Relaxed structures: CaZn2N2

In CaZn2N2, every N atom was replaced by P or As. Each began in the structure of CaZn2N2, and the atoms and the lattice relaxed within its symmetry.

CaZn2N2 (P-3m1), relaxed in r2SCAN (VASP):
{"group": "P-3m1", "cell": {"a": 3.448, "c": 5.99}, "sites": [["Ca", "1a", 0, 0, 0], ["N", "2d", "1/3", "2/3", 0.7385], ["Zn", "2d", "1/3", "2/3", 0.3618]]}

CaZn2N2 (P-3m1), relaxed in LDA (GPAW):
{"group": "P-3m1", "cell": {"a": 3.379, "c": 5.873}, "sites": [["Ca", "1a", 0, 0, 0], ["N", "2d", "1/3", "2/3", 0.7382], ["Zn", "2d", "1/3", "2/3", 0.3607]]}

CaZn2N2 (P-3m1), relaxed in HSE06 (VASP):
{"group": "P-3m1", "cell": {"a": 3.455, "c": 5.997}, "sites": [["Ca", "1a", 0, 0, 0], ["N", "2d", "1/3", "2/3", 0.7387], ["Zn", "2d", "1/3", "2/3", 0.3615]]}

CaZn2P2 (P-3m1), relaxed in HSE06 (VASP):
{"group": "P-3m1", "cell": {"a": 4.039, "c": 6.839}, "sites": [["Ca", "1a", 0, 0, 0], ["P", "2d", "1/3", "2/3", 0.7376], ["Zn", "2d", "1/3", "2/3", 0.3671]]}

CaZn2As2 (P-3m1), relaxed in HSE06 (VASP):
{"group": "P-3m1", "cell": {"a": 4.172, "c": 7.019}, "sites": [["As", "2d", "1/3", "2/3", 0.741], ["Ca", "1a", 0, 0, 0], ["Zn", "2d", "1/3", "2/3", 0.3689]]}
